Relaxed structures: CaCl2

In CaCl2, one Cl atom in 32 was replaced by S, Se or Br. All runs used one cell of 48 atoms, in which the atoms and the lattice relaxed.

CaCl2 (R-3m), relaxed in r2SCAN+D3(BJ):
{"group": "R-3m", "cell": {"a": 4.108, "c": 16.83}, "sites": [["Ca", "3a", 0, 0, 0], ["Cl", "6c", 0, 0, 0.2515]]}

S substituting for Cl in CaCl2 (R-3m), 1 in 32, spin-polarized, relaxed in r2SCAN+D3(BJ) (doubtful: the run may have ended in a false, metastable or unconverged electronic or spin state):
{"group": "R3m", "cell": {"a": 16.755, "c": 15.42}, "sites": [["Ca", "3a", 0, 0, 0.7842], ["Ca", "9b", 0.0002, 0.5001, 0.7858], ["Ca", "9b", 0.0829, 0.1658, 0.4053], ["Ca", "9b", 0.1673, 0.0837, 0.0742], ["Ca", "18c", 0.0015, 0.251, 0.7368], ["Cl", "3a", 0, 0, 0.4889], ["Cl", "9b", 0.0004, 0.5002, 0.9813], ["Cl", "9b", 0.0008, 0.5004, 0.4893], ["Cl", "9b", 0.0747, 0.1494, 0.1727], ["Cl", "9b", 0.0753, 0.1505, 0.6718], ["Cl", "9b", 0.1837, 0.0918, 0.3402], ["Cl", "9b", 0.1856, 0.0928, 0.8358], ["Cl", "18c", 0.0167, 0.2572, 0.0068], ["Cl", "18c", 0.0173, 0.2592, 0.5041], ["S", "3a", 0, 0, 0.9713]]}

S substituting for Cl in CaCl2 (R-3m), 1 in 32, spin-polarized, relaxed in PBE+D3(BJ):
{"group": "R3m", "cell": {"a": 16.541, "c": 16.283}, "sites": [["Ca", "3a", 0, 0, 0.7864], ["Ca", "9b", 0.0828, 0.1656, 0.4145], ["Ca", "9b", 0.1668, 0.0834, 0.0707], ["Ca", "9b", 0.1669, 0.3338, 0.0979], ["Ca", "18c", 0.0828, 0.4158, 0.4119], ["Cl", "3a", 0, 0, 0.4981], ["Cl", "9b", 0.0024, 0.5012, 0.9943], ["Cl", "9b", 0.0767, 0.1533, 0.678], ["Cl", "9b", 0.0779, 0.1558, 0.1615], ["Cl", "9b", 0.1686, 0.3373, 0.8253], ["Cl", "9b", 0.1725, 0.0862, 0.3365], ["Cl", "9b", 0.1843, 0.0922, 0.8393], ["Cl", "18c", 0.0066, 0.2528, 0.5029], ["Cl", "18c", 0.0098, 0.2573, 0.0006], ["S", "3a", 0, 0, 0.9694]]}

Se substituting for Cl in CaCl2 (R-3m), 1 in 32, spin-polarized, relaxed in r2SCAN+D3(BJ):
{"group": "R3m", "cell": {"a": 16.501, "c": 16.604}, "sites": [["Ca", "3a", 0, 0, 0.5299], ["Ca", "9b", 0.0832, 0.1663, 0.1653], ["Ca", "9b", 0.1667, 0.3334, 0.8429], ["Ca", "9b", 0.1687, 0.0844, 0.8325], ["Ca", "18c", 0.0834, 0.4162, 0.1602], ["Cl", "3a", 0, 0, 0.2467], ["Cl", "9b", 0.0022, 0.5011, 0.2445], ["Cl", "9b", 0.0031, 0.5015, 0.7451], ["Cl", "9b", 0.0774, 0.1548, 0.4247], ["Cl", "9b", 0.0802, 0.1605, 0.9161], ["Cl", "9b", 0.1712, 0.0856, 0.0865], ["Cl", "9b", 0.1829, 0.0915, 0.5839], ["Cl", "18c", 0.0048, 0.2531, 0.25], ["Cl", "18c", 0.0055, 0.2517, 0.7525], ["Se", "3a", 0, 0, 0.7225]]}

Se substituting for Cl in CaCl2 (R-3m), 1 in 32, spin-polarized, relaxed in PBE+D3(BJ):
{"group": "R3m", "cell": {"a": 16.505, "c": 16.573}, "sites": [["Ca", "3a", 0, 0, 0.5297], ["Ca", "9b", 0.0831, 0.1662, 0.1655], ["Ca", "9b", 0.1667, 0.3335, 0.8418], ["Ca", "9b", 0.1687, 0.0844, 0.832], ["Ca", "18c", 0.0834, 0.4162, 0.1608], ["Cl", "3a", 0, 0, 0.2473], ["Cl", "9b", 0.0018, 0.5009, 0.2452], ["Cl", "9b", 0.0029, 0.5015, 0.7455], ["Cl", "9b", 0.0776, 0.1551, 0.4247], ["Cl", "9b", 0.0804, 0.1607, 0.9157], ["Cl", "9b", 0.1706, 0.0853, 0.0858], ["Cl", "9b", 0.1826, 0.0913, 0.5849], ["Cl", "18c", 0.0042, 0.2526, 0.2503], ["Cl", "18c", 0.0051, 0.2519, 0.7518], ["Se", "3a", 0, 0, 0.7218]]}

Br substituting for Cl in CaCl2 (R-3m), 1 in 32, relaxed in r2SCAN+D3(BJ):
{"group": "R3m", "cell": {"a": 16.445, "c": 16.905}, "sites": [["Br", "3a", 0, 0, 0.995], ["Ca", "3a", 0, 0, 0.75], ["Ca", "9b", 0.0004, 0.5002, 0.7502], ["Ca", "9b", 0.0834, 0.1669, 0.4163], ["Ca", "9b", 0.169, 0.0845, 0.0887], ["Ca", "18c", 0.0837, 0.4168, 0.415], ["Cl", "3a", 0, 0, 0.4973], ["Cl", "9b", 0.0007, 0.5003, 0.0005], ["Cl", "9b", 0.004, 0.502, 0.4994], ["Cl", "9b", 0.083, 0.1661, 0.6672], ["Cl", "9b", 0.0838, 0.1676, 0.1674], ["Cl", "9b", 0.1673, 0.0837, 0.335], ["Cl", "9b", 0.1679, 0.084, 0.8297], ["Cl", "18c", 0.0004, 0.2506, 0.4977], ["Cl", "18c", 0.085, 0.4175, 0.6697]]}

Br substituting for Cl in CaCl2 (R-3m), 1 in 32, relaxed in PBE+D3(BJ):
{"group": "R3m", "cell": {"a": 16.456, "c": 16.838}, "sites": [["Br", "3a", 0, 0, 0.9946], ["Ca", "3a", 0, 0, 0.7496], ["Ca", "9b", 0.0005, 0.5003, 0.7501], ["Ca", "9b", 0.0834, 0.1669, 0.4165], ["Ca", "9b", 0.169, 0.0845, 0.0889], ["Ca", "18c", 0.0837, 0.4168, 0.4149], ["Cl", "3a", 0, 0, 0.4979], ["Cl", "9b", 0.0007, 0.5004, 0.0001], ["Cl", "9b", 0.0041, 0.502, 0.4998], ["Cl", "9b", 0.0831, 0.1663, 0.6666], ["Cl", "9b", 0.0838, 0.1677, 0.1679], ["Cl", "9b", 0.1672, 0.0836, 0.3347], ["Cl", "9b", 0.1678, 0.0839, 0.8299], ["Cl", "18c", 0.0004, 0.2506, 0.4981], ["Cl", "18c", 0.0851, 0.4175, 0.6693]]}
